Crystal record: Cu2HgSnS2Te2 (C2)

This crystal was modelled from Cu2HgSnSe2Te2 (C2) by replacing Se by S.

Structure relaxed by r2SCAN in our DFT code. Relaxed separately: PBEsol (our DFT code), the machine-learned potential PET-OMAD-S and the hybrid HSE06 (our DFT code).

Computing times, on virtual CPUs of a shared AMD EPYC server
Method | k-points | One run
r2SCAN (our DFT code) | 7×7×7 | 3.8 min on 1 CPU
PBEsol (our DFT code) | 7×7×7 | 2.2 min on 1 CPU
mBEEF (VASP) | 7×7×7 | not given
HSE06 (our DFT code) | 6×6×6 | 93 s on 8 CPUs
PET-OMAD-S | n/a | under 1 s on 1 CPU
One run is the wall time to compute the 8-atom cell from scratch, at fixed geometry with those k-points, plus any analysis of its bands, orbitals and charges, which differs between methods.

The formation energy's elemental references include the S8 molecule. The density of states is a broadened average over interpolated bands, and can be 20% or more from the value at the Fermi level itself. The k-mesh alone can make changes of about 3% in the density of states, so its trend here is hardly resolved.

data_Cu2HgSnS2Te2
_symmetry_space_group_name_H-M 'C2'
_symmetry_Int_Tables_number 5
_cell_length_a 12.988
_cell_length_b 5.903
_cell_length_c 5.923
_cell_angle_alpha 90
_cell_angle_beta 116.01
_cell_angle_gamma 90
loop_
_atom_site_label
_atom_site_fract_x
_atom_site_fract_y
_atom_site_fract_z
Cu1 0.2499 0.4958 0.6965
S1 0.1381 0.2457 0.3934
Sn1 0 0.0333 0.5
Te1 0.3529 0.2587 0.1112
Hg1 0 0.4822 0

At 0 K, r2SCAN finds no imaginary vibration at the zone centre.

Property | r2SCAN | PBEsol | PET-OMAD-S | HSE06
Formation energy (eV/atom) | −0.276 | −0.213 | −0.211 | −0.321
Volume per atom (Å³) | 25.51 | 24.83 | 24.84 | 25.71
Bulk modulus (GPa) | n/a | 61 | 58 | n/a
Density of states within 0.4 eV of E_F (states/eV per atom) | 0.11 | 0.14 | n/a | n/a
Shear modulus (GPa) | n/a | 22 | 20 | n/a
Debye temperature from elasticity (K) | n/a | 210 | 203 | n/a

It has no band gap in r2SCAN, and the states at the Fermi level are mainly Cu d and Te p. r2SCAN+SOC in our DFT code has no result, as its electronic state failed the program's own checks.